Relaxed structures: W3MoGe3Si5

A uniaxial stress strained W3MoGe3Si5 along [001]. Positive strain is tensile. Indices refer to the conventional cell of the ordered crystal (Cm). The atoms and the rest of the lattice relaxed, so that the only stress is the imposed one.

W3MoGe3Si5 (Cm), -1.6% uniaxial strain along [001], relaxed in PBE (GPAW):
{"group": "Cm", "cell": {"a": 8.047, "b": 4.634, "c": 9.115, "beta": 90.04}, "sites": [["Ge", "2a", 0.1659, 0.5, 0.9954], ["Ge", "2a", 0.1684, 0, 0.7502], ["Ge", "2a", 0.3316, 0.5, 0.2531], ["Mo", "2a", 0.4987, 0, 0.7476], ["Si", "2a", 0.1623, 0.5, 0.5043], ["Si", "2a", 0.1624, 0, 0.2499], ["Si", "2a", 0.3358, 0, 0.497], ["Si", "2a", 0.3377, 0, 0.0038], ["Si", "2a", 0.3392, 0.5, 0.7463], ["W", "2a", 0.0004, 0, 0.5003], ["W", "2a", 0.0006, 0, 0.9998], ["W", "2a", 0.497, 0, 0.2523]]}

W3MoGe3Si5 (Cm), -0.8% uniaxial strain along [001], relaxed in PBE (GPAW):
{"group": "Cm", "cell": {"a": 8.033, "b": 4.63, "c": 9.189, "beta": 90.04}, "sites": [["Ge", "2a", 0.1659, 0.5, 0.9953], ["Ge", "2a", 0.1684, 0, 0.7503], ["Ge", "2a", 0.3317, 0.5, 0.2532], ["Mo", "2a", 0.4991, 0, 0.7475], ["Si", "2a", 0.1622, 0, 0.2499], ["Si", "2a", 0.1623, 0.5, 0.5045], ["Si", "2a", 0.3358, 0, 0.4967], ["Si", "2a", 0.3378, 0, 0.004], ["Si", "2a", 0.3392, 0.5, 0.7461], ["W", "2a", 0.0002, 0, 0.5003], ["W", "2a", 0.0007, 0, 0.9998], ["W", "2a", 0.4969, 0, 0.2523]]}

W3MoGe3Si5 (Cm), +0.8% uniaxial strain along [001], relaxed in PBE (GPAW):
{"group": "Cm", "cell": {"a": 8.009, "b": 4.623, "c": 9.337, "beta": 90.04}, "sites": [["Ge", "2a", 0.1659, 0.5, 0.9948], ["Ge", "2a", 0.1683, 0, 0.7504], ["Ge", "2a", 0.3316, 0.5, 0.2535], ["Mo", "2a", 0.4997, 0, 0.7474], ["Si", "2a", 0.1618, 0, 0.2497], ["Si", "2a", 0.1622, 0.5, 0.5048], ["Si", "2a", 0.3358, 0, 0.4962], ["Si", "2a", 0.3379, 0, 0.0048], ["Si", "2a", 0.3394, 0.5, 0.7458], ["W", "2a", 0.0008, 0, 0.9999], ["W", "2a", 0.4967, 0, 0.2524], ["W", "2a", 0.4999, 0.5, 0.5003]]}

W3MoGe3Si5 (Cm), +1.6% uniaxial strain along [001], relaxed in PBE (GPAW):
{"group": "Cm", "cell": {"a": 7.999, "b": 4.619, "c": 9.411, "beta": 90.05}, "sites": [["Ge", "2a", 0.1684, 0, 0.7464], ["Ge", "2a", 0.3316, 0.5, 0.2495], ["Ge", "2a", 0.3341, 0, 0.0055], ["Mo", "2a", 0.5, 0, 0.2527], ["Si", "2a", 0.1605, 0, 0.2544], ["Si", "2a", 0.1621, 0.5, 0.9947], ["Si", "2a", 0.1642, 0.5, 0.5041], ["Si", "2a", 0.3379, 0, 0.4949], ["Si", "2a", 0.3384, 0.5, 0.7504], ["W", "2a", 0.0003, 0, 0.4997], ["W", "2a", 0.0034, 0.5, 0.7475], ["W", "2a", 0.4992, 0.5, 0.0001]]}

W3MoGe3Si5 (Cm), +1.6% uniaxial strain along [001], other dimensions held, relaxed in PBE (GPAW):
{"group": "Cm", "cell": {"a": 8.021, "b": 4.626, "c": 9.411, "beta": 90.04}, "sites": [["Ge", "2a", 0.1659, 0.5, 0.9945], ["Ge", "2a", 0.1683, 0, 0.7505], ["Ge", "2a", 0.3316, 0.5, 0.2536], ["Mo", "2a", 0.5, 0, 0.7473], ["Si", "2a", 0.1615, 0, 0.2496], ["Si", "2a", 0.162, 0.5, 0.5051], ["Si", "2a", 0.3359, 0, 0.4959], ["Si", "2a", 0.3381, 0, 0.0053], ["Si", "2a", 0.3397, 0.5, 0.7456], ["W", "2a", 0.0008, 0, 0.9999], ["W", "2a", 0.4965, 0, 0.2525], ["W", "2a", 0.4997, 0.5, 0.5003]]}
